Relaxed structures: HfC

Films of HfC with (001) faces were cut to different thicknesses. Each has the bulk's composition, and bare surfaces. The in-plane lattice was held at the bulk's, and all atoms relaxed.

The (001) surface of HfC (Fm-3m), 13.9 Å film, relaxed in PBE:
12
Lattice="3.2889 0 0 0 3.2889 0 0 0 24.6174" pbc="T T F"
C 0 0 6.484
Hf 1.644 1.644 6.583
Hf 0 0 8.848
C 1.644 1.644 8.805
C 0 0 11.135
Hf 1.644 1.644 11.151
Hf 0 0 13.467
C 1.644 1.644 13.482
C 0 0 15.812
Hf 1.644 1.644 15.77
Hf 0 0 18.035
C 1.644 1.644 18.133
